Relaxed structures: Na4Ag4SeSTe2

One point defect at a time was put into Na4Ag4SeSTe2: Na vacancy (next to 4 Ag, 1 Se and 4 Te); Se-on-Ag antisite; Te vacancy. The perfect cell has 24 atoms. Its lattice was held, and the atoms relaxed.

Na4Ag4SeSTe2 (I4mm), relaxed in r2SCAN (VASP):
{"group": "I4mm", "cell": {"a": 6.145, "c": 14.691}, "sites": [["Ag", "8c", 0.2465, 0.2465, 0.2431], ["Na", "2a", 0, 0, 0.4236], ["Na", "2a", 0, 0, 0.9311], ["Na", "4b", 0, 0.5, 0.0863], ["S", "2a", 0, 0, 0.1285], ["Se", "2a", 0, 0, 0.6242], ["Te", "4b", 0, 0.5, 0.374]]}

A neutral Na vacancy (next to 4 Ag, 1 Se and 4 Te) in Na4Ag4SeSTe2 (I4mm), 24-atom cell, relaxed in r2SCAN (VASP):
23
Lattice="0 4.3451 7.3456 0 -4.3451 7.3456 8.6902 0 0" pbc="T T T"
Se 4.345 0 1.835
S 0 0 1.877
Ag 2.125 0 3.537
Ag 6.566 0 3.537
Ag 0 -2.134 3.615
Ag 0 2.134 3.615
Te 2.169 -2.132 5.467
Te 6.521 -2.132 5.467
Te 2.169 2.132 5.467
Te 6.521 2.132 5.467
Na 4.345 0 6.349
Na 2.111 -2.101 8.58
Na 6.579 -2.101 8.58
Na 2.111 2.101 8.58
Na 6.579 2.101 8.58
S 4.345 0 9.235
Se 0 0 9.256
Ag 4.345 -2.117 10.916
Ag 4.345 2.117 10.916
Ag 2.188 0 10.976
Ag 6.502 0 10.976
Na 4.345 0 13.583
Na 0 0 13.68

A neutral Na vacancy (next to 4 Ag, 1 Se and 4 Te) in Na4Ag4SeSTe2 (I4mm), 24-atom cell, relaxed in PBEsol (Quantum ESPRESSO):
23
Lattice="0 4.314 7.2782 0 -4.314 7.2782 8.628 0 0" pbc="T T T"
Se 4.314 0 1.845
S 0 0 1.896
Ag 2.115 0 3.483
Ag 6.513 0 3.483
Te 2.136 -2.102 5.405
Te 6.492 -2.102 5.405
Te 2.136 2.102 5.405
Te 6.492 2.102 5.405
Na 4.314 0 6.276
Na 2.124 -2.085 8.514
Na 6.504 -2.085 8.514
Na 2.124 2.085 8.514
Na 6.504 2.085 8.514
Se 0 0 9.196
S 4.314 0 9.204
Ag 0 -2.196 10.822
Ag 4.314 -2.11 10.831
Ag 4.314 2.11 10.831
Ag 0 2.196 10.822
Ag 2.177 0 10.879
Ag 6.451 0 10.879
Na 4.314 0 13.426
Na 0 0 13.533

A neutral Se-on-Ag antisite in Na4Ag4SeSTe2 (I4mm), 24-atom cell, relaxed in r2SCAN (VASP):
24
Lattice="0 4.3451 7.3456 0 -4.3451 7.3456 8.6902 0 0" pbc="T T T"
Se 4.345 0.152 1.602
S 0 0.285 1.866
Ag 2.209 0.074 3.468
Ag 6.481 0.074 3.468
Ag 4.345 2.107 3.561
Se 4.345 -1.858 4.61
Te 1.676 -2.281 5.309
Te 7.014 -2.281 5.309
Te 2.217 2.113 5.567
Te 6.473 2.113 5.567
Na 0 0.154 6.321
Na 4.345 0.113 6.486
Na 2.198 -2.143 8.463
Na 6.492 -2.143 8.463
Na 2.655 2.078 8.788
Na 6.036 2.078 8.788
S 4.345 -0.162 9.201
Se 0 -0.022 9.154
Ag 0 2.39 10.281
Ag 2.216 -0.192 10.849
Ag 6.474 -0.192 10.849
Ag 0 -2.136 11.006
Na 4.345 0.011 13.426
Na 0 -0.332 13.89

A neutral Se-on-Ag antisite in Na4Ag4SeSTe2 (I4mm), 24-atom cell, relaxed in PBEsol (Quantum ESPRESSO):
24
Lattice="0 4.314 7.2782 0 -4.314 7.2782 8.628 0 0" pbc="T T T"
Se 4.314 0.181 1.584
S 0 0.307 1.89
Ag 2.183 0.074 3.442
Ag 6.445 0.074 3.442
Ag 4.314 2.065 3.546
Se 4.314 -1.717 4.496
Te 1.663 -2.282 5.182
Te 6.965 -2.282 5.182
Te 2.214 2.09 5.531
Te 6.414 2.09 5.531
Na 0 0.134 6.24
Na 4.314 0.094 6.499
Na 2.177 -2.135 8.366
Na 6.451 -2.135 8.366
Na 2.656 2.071 8.757
Na 5.972 2.071 8.757
Se 0 -0.05 9.091
S 4.314 -0.165 9.209
Ag 0 2.365 10.107
Ag 2.186 -0.22 10.747
Ag 6.442 -0.22 10.747
Ag 0 -2.127 10.94
Na 4.314 0.067 13.239
Na 0 -0.349 13.786

A neutral Te vacancy in Na4Ag4SeSTe2 (I4mm), 24-atom cell, relaxed in r2SCAN (VASP):
23
Lattice="0 4.3451 7.3456 0 -4.3451 7.3456 8.6902 0 0" pbc="T T T"
Se 4.329 0.011 1.779
S 8.644 0.087 1.835
Ag 2.035 0.067 3.484
Ag 8.405 -2.2 3.749
Ag 4.631 -2.145 3.749
Ag 6.554 -0.177 3.71
Te 2.173 -2.173 5.295
Te 6.518 2.173 5.417
Te 2.173 2.173 5.532
Na 0.02 0.003 6.181
Na 4.318 0.012 6.311
Na 2.173 -2.173 8.504
Na 6.518 2.173 8.622
Na 2.173 2.173 8.686
Na 6.518 -2.173 8.795
Se 0.016 -0.011 9.124
S 4.392 -0.087 9.181
Ag 2.31 -0.067 10.829
Ag 4.289 -2.228 10.901
Ag 0.056 -2.117 10.901
Ag 6.481 0.177 11.056
Na 4.325 -0.003 13.527
Na 0.027 -0.012 13.657

A neutral Te vacancy in Na4Ag4SeSTe2 (I4mm), 24-atom cell, relaxed in PBEsol (Quantum ESPRESSO):
23
Lattice="0 4.314 7.2782 0 -4.314 7.2782 8.628 0 0" pbc="T T T"
Se 4.313 0.025 1.804
S 8.599 0.051 1.886
Ag 2.094 0.078 3.473
Ag 8.388 -2.147 3.651
Ag 6.471 -0.186 3.66
Te 2.157 -2.157 5.24
Te 6.471 2.157 5.34
Te 2.157 2.157 5.496
Na 8.615 -0.022 6.097
Na 4.306 -0.008 6.223
Na 2.157 -2.157 8.43
Na 6.471 2.157 8.52
Na 2.157 2.157 8.631
Na 6.471 -2.157 8.731
Se 0.001 -0.025 9.082
S 4.343 -0.051 9.164
Ag 0.064 -2.159 10.805
Ag 4.25 -2.155 10.805
Ag 2.22 -0.078 10.751
Ag 6.471 0.186 10.939
Ag 4.554 2.147 10.929
Na 4.327 0.022 13.375
Na 0.008 0.008 13.501
